Crystal record: Pb4CaTe5 (I4/mmm)

This crystal was derived from Sr4CaTe5 (I4/mmm) by replacing Sr by Pb.

Method
Our DFT code relaxed the cell in HSE06, with our DFT code's soft PAW datasets, plane waves to 420 eV, Gaussian smearing of 0.02 eV. A copy was also relaxed with r2SCAN (our DFT code) and r2SCAN+SOC (our DFT code).

Computing times, on virtual CPUs of a shared AMD EPYC server
Method | k-points | One run
HSE06 (our DFT code) | 5×5×5 | 46 s on 8 CPUs
r2SCAN (our DFT code) | 5×5×5 | 66 s on 1 CPU
r2SCAN+SOC (our DFT code) | 5×5×5 | 89 s on 2 CPUs
RS-DDH (our DFT code) | 3×3×3 | 49 s on 2 CPUs
One run is the wall time to compute the 10-atom cell from scratch, at fixed geometry with those k-points, plus any analysis of its bands, orbitals and charges, which differs between methods. One run of RS-DDH (our DFT code) leaves out the run for its permittivity.

Structure
The crystal is tetragonal (I4/mmm). Its primitive cell in JSON:
{"lattice_angstrom": [[0.0, -4.5931, 0.0], [-4.5931, 0.0, 0.0], [2.2965, -2.2965, -16.2487]], "species": ["Ca", "Pb", "Pb", "Pb", "Pb", "Te", "Te", "Te", "Te", "Te"], "fractional": [[0.0, 0.0, 0.0], [0.1999, 0.8001, 0.6002], [0.8001, 0.1999, 0.3998], [0.4005, 0.5995, 0.199], [0.5995, 0.4005, 0.801], [0.5, 0.5, 0.0], [0.0987, 0.9013, 0.8026], [0.9013, 0.0987, 0.1974], [0.3, 0.7, 0.4], [0.7, 0.3, 0.6]]}

Properties
Band gap (eV): HSE06 gives 1.44, r2SCAN gives 1.33, r2SCAN+SOC gives 0.39
Formation energy (eV/atom): HSE06 gives −0.741, r2SCAN gives −0.789, r2SCAN+SOC gives −0.708
Volume per atom (Å³): HSE06 gives 34.28, r2SCAN gives 34.51, r2SCAN+SOC gives 34.41
Harmonic-mean electron mass (m_e): r2SCAN+SOC gives 0.069

In HSE06 the gap is nearly direct. HLE16 in the program VASP disagrees on the harmonic-mean electron mass, giving 0.301 m_e.

Stability
At 0 K, HSE06 finds no imaginary vibration at the zone centre, though PBEsol in our DFT code finds a vibration that is very soft or unstable.